Crystal record: Sr5Cr5Si6 (Cm)

This crystal was modelled from Sr5Mo5Si6 (Cm; itself made from Sr5Si3 by substitution) by replacing Mo by Cr.

How was it computed?
Structure relaxed by PBEsol in our DFT code.

Computing times, on virtual CPUs of a shared Intel Xeon (Granite Rapids) server
Method | k-points | One run
PBEsol (our DFT code) | 5×5×6 | 2.5 min on 8 CPUs
One run is the wall time to compute the 16-atom cell from scratch, at fixed geometry with those k-points, plus any analysis of its bands, orbitals and charges, which differs between methods.

An atom moved by 1.6 Å as the cell relaxed, so its bonds may not be those that it was built with. The cell's proportions changed by 56% as it relaxed. The density of states is a broadened average over interpolated bands, and can be 20% or more from the value at the Fermi level itself. The spins were started parallel, and another order may lie lower.

Where are the atoms?
{"space_group": "Cm (No. 8)", "abc_angstrom": [10.884, 10.65, 7.542], "angles": [90, 119.59, 90], "sites": [["Si", "2a", 0.1329, 0, 0.8272], ["Si", "2a", 0.5568, 0, 0.3947], ["Si", "2a", 0.3393, 0, 0.4215], ["Si", "2a", 0.033, 0, 0.488], ["Si", "4b", 0.4501, 0.219, 0.9646], ["Sr", "4b", 0.1162, 0.3026, 0.7429], ["Sr", "4b", 0.2633, 0.3105, 0.3585], ["Sr", "2a", 0.0067, 0, 0.0906], ["Cr", "4b", 0.2891, 0.0846, 0.6938], ["Cr", "4b", 0.3346, 0.0901, 0.1063], ["Cr", "2a", 0.5248, 0, 0.0458]]}

What does the calculation predict?
Method | Formation energy (eV/atom) | Spin moment per atom (μB) | Volume per atom (Å³) | Density of states within 0.4 eV of E_F (states/eV per atom)
PBEsol | 0.031 | 0.21 | 23.76 | 0.60

It has no band gap in PBEsol, and the states at the Fermi level are mainly Cr d. Local-orbital PBE in the program CP2K has no result, as it didn't converge within the allowed steps. r2SCAN in our DFT code has no result, as it didn't converge within the allowed steps.

What is known of its stability?
In PBEsol it is unstable against its elements.